Relaxed structures: ZrCoSi

The amount of Ge in ZrCoSi was varied, by putting it in place of one Si atom in cells of 24 and 12 atoms. In each cell the atoms and the lattice relaxed.

ZrCoSi (Pnma), relaxed in HSEsol:
{"group": "Pnma", "cell": {"a": 6.401, "b": 3.806, "c": 6.988}, "sites": [["Co", "4c", 0.1374, 0.25, 0.4311], ["Si", "4c", 0.2185, 0.75, 0.6008], ["Zr", "4c", 0.0046, 0.25, 0.8018]]}

Ge substituting for Si in ZrCoSi (Pnma), 12.5% Ge, relaxed in r2SCAN:
24
Lattice="-6.465 3.8538 -0.0035 6.465 3.8538 0.0035 -0.0038 3.8538 -7.0882" pbc="T T T"
Co -2.337 8.671 -6.648
Co 4.148 8.671 -6.596
Si 1.829 4.817 -6.356
Si 1.819 8.671 -6.376
Zr -0.029 6.733 -5.701
Zr -0.029 10.609 -5.701
Zr -3.282 6.717 -4.94
Zr 3.183 6.771 -4.937
Si -1.401 4.817 -4.27
Ge -1.439 8.671 -4.284
Co 0.919 4.817 -4.033
Co 0.956 8.671 -4.036
Co -0.909 2.92 -3.027
Co -0.909 6.714 -3.027
Si 1.403 2.891 -2.813
Si 1.403 6.743 -2.813
Zr -3.196 4.817 -2.165
Zr 3.25 4.817 -2.137
Zr 0.038 0.963 -1.381
Zr 0.025 4.817 -1.385
Si -1.829 2.887 -0.727
Si -1.829 6.747 -0.727
Co -4.149 2.891 -0.491
Co 2.316 2.889 -0.488

Ge substituting for Si in ZrCoSi (Pnma), 12.5% Ge, relaxed in PBEsol:
24
Lattice="-6.4207 3.8306 -0.0027 6.4207 3.8306 0.0027 -0.0029 3.8306 -7.0545" pbc="T T T"
Co -2.309 8.619 -6.613
Co 4.133 8.619 -6.565
Si 1.818 4.788 -6.314
Si 1.811 8.619 -6.336
Zr -0.034 6.696 -5.686
Zr -0.034 10.542 -5.686
Zr -3.263 6.678 -4.904
Zr 3.157 6.729 -4.901
Si -1.39 4.788 -4.261
Ge -1.426 8.619 -4.273
Co 0.924 4.788 -4.014
Co 0.96 8.619 -4.017
Co -0.915 2.902 -3.014
Co -0.915 6.675 -3.014
Si 1.393 2.874 -2.789
Si 1.393 6.702 -2.789
Zr -3.169 4.788 -2.166
Zr 3.235 4.788 -2.139
Zr 0.043 0.958 -1.365
Zr 0.031 4.788 -1.367
Si -1.817 2.87 -0.733
Si -1.817 6.707 -0.733
Co -4.132 2.875 -0.489
Co 2.289 2.871 -0.486

Ge substituting for Si in ZrCoSi (Pnma), 12.5% Ge, relaxed in HSE06:
24
Lattice="-6.4529 3.8408 -0.0037 6.4529 3.8408 0.0037 -0.004 3.8408 -7.0535" pbc="T T T"
Co -2.361 8.642 -6.617
Co 4.104 8.642 -6.567
Si 1.799 8.642 -6.353
Si 1.811 4.801 -6.339
Zr -0.027 6.709 -5.652
Zr -0.027 10.575 -5.652
Zr -3.274 6.696 -4.937
Zr 3.179 6.747 -4.933
Ge -1.453 8.642 -4.256
Si -1.412 4.801 -4.239
Co 0.887 4.801 -4.007
Co 0.918 8.642 -4.012
Co -0.874 2.909 -3.015
Co -0.874 6.693 -3.015
Si 1.415 2.88 -2.808
Si 1.415 6.722 -2.808
Zr -3.191 4.801 -2.134
Zr 3.243 4.801 -2.107
Zr 0.035 0.96 -1.393
Zr 0.024 4.801 -1.399
Si -1.811 2.877 -0.713
Si -1.811 6.725 -0.713
Co -4.108 2.88 -0.487
Co 2.345 2.882 -0.484

Ge substituting for Si in ZrCoSi (Pnma), 12.5% Ge, relaxed in HSEsol:
24
Lattice="-6.4119 3.8145 -0.0031 6.4119 3.8145 0.0031 -0.0034 3.8145 -6.9998" pbc="T T T"
Co -2.344 8.583 -6.563
Co 4.081 8.583 -6.515
Si 1.804 4.768 -6.291
Si 1.793 8.583 -6.305
Zr -0.024 6.665 -5.61
Zr -0.024 10.5 -5.61
Zr -3.25 6.652 -4.896
Zr 3.162 6.699 -4.893
Si -1.399 4.768 -4.207
Ge -1.439 8.583 -4.223
Co 0.884 4.768 -3.979
Co 0.914 8.583 -3.983
Co -0.871 2.889 -2.993
Co -0.871 6.648 -2.993
Si 1.402 2.86 -2.787
Si 1.402 6.676 -2.787
Zr -3.174 4.768 -2.12
Zr 3.222 4.768 -2.095
Zr 0.032 0.954 -1.382
Zr 0.022 4.768 -1.387
Si -1.803 2.858 -0.707
Si -1.803 6.678 -0.707
Co -4.084 2.86 -0.484
Co 2.328 2.862 -0.481

Ge substituting for Si in ZrCoSi (Pnma), 25% Ge, relaxed in r2SCAN:
12
Lattice="0 -3.8624 0 -6.4773 0 -0.0081 -0.0089 0 -7.1021" pbc="T T T"
Co -2.346 -2.897 -6.661
Si -4.657 -2.897 -6.391
Zr -0.025 -0.966 -5.711
Zr -3.307 -0.966 -4.962
Ge -1.441 -2.897 -4.293
Co -5.52 -2.897 -4.051
Co -0.901 -0.966 -3.002
Si -5.071 -0.966 -2.822
Zr -3.217 -2.897 -2.152
Zr -6.446 -2.897 -1.391
Si -1.832 -0.966 -0.729
Co -4.154 -0.966 -0.496

Ge substituting for Si in ZrCoSi (Pnma), 25% Ge, relaxed in PBEsol:
12
Lattice="0 -3.8392 0 -6.431 0 -0.0064 -0.007 0 -7.0674" pbc="T T T"
Co -2.315 -2.879 -6.625
Si -4.619 -2.879 -6.348
Zr -0.03 -0.96 -5.695
Zr -3.285 -0.96 -4.923
Ge -1.427 -2.879 -4.282
Co -5.47 -2.879 -4.03
Co -0.908 -0.96 -2.991
Si -5.035 -0.96 -2.796
Zr -3.187 -2.879 -2.152
Zr -6.395 -2.879 -1.373
Si -1.82 -0.96 -0.734
Co -4.137 -0.96 -0.492

Ge substituting for Si in ZrCoSi (Pnma), 25% Ge, relaxed in HSE06:
12
Lattice="0 -3.8501 0 -6.4658 0 -0.0096 -0.0106 0 -7.0672" pbc="T T T"
Co -2.376 -2.888 -6.632
Si -4.668 -2.888 -6.373
Zr -0.025 -0.963 -5.659
Zr -3.302 -0.963 -4.961
Ge -1.458 -2.888 -4.265
Co -5.547 -2.888 -4.024
Co -0.862 -0.963 -2.992
Si -5.046 -0.963 -2.818
Zr -3.211 -2.888 -2.122
Zr -6.436 -2.888 -1.407
Si -1.813 -0.963 -0.715
Co -4.112 -0.963 -0.493

Ge substituting for Si in ZrCoSi (Pnma), 25% Ge, relaxed in HSEsol:
12
Lattice="0 -3.8233 0 -6.4235 0 -0.0083 -0.0092 0 -7.0122" pbc="T T T"
Co -2.357 -2.867 -6.576
Si -4.632 -2.867 -6.323
Zr -0.023 -0.956 -5.615
Zr -3.275 -0.956 -4.919
Ge -1.443 -2.867 -4.231
Co -5.51 -2.867 -3.994
Co -0.86 -0.956 -2.97
Si -5.016 -0.956 -2.796
Zr -3.191 -2.867 -2.108
Zr -6.397 -2.867 -1.395
Si -1.805 -0.956 -0.708
Co -4.088 -0.956 -0.489
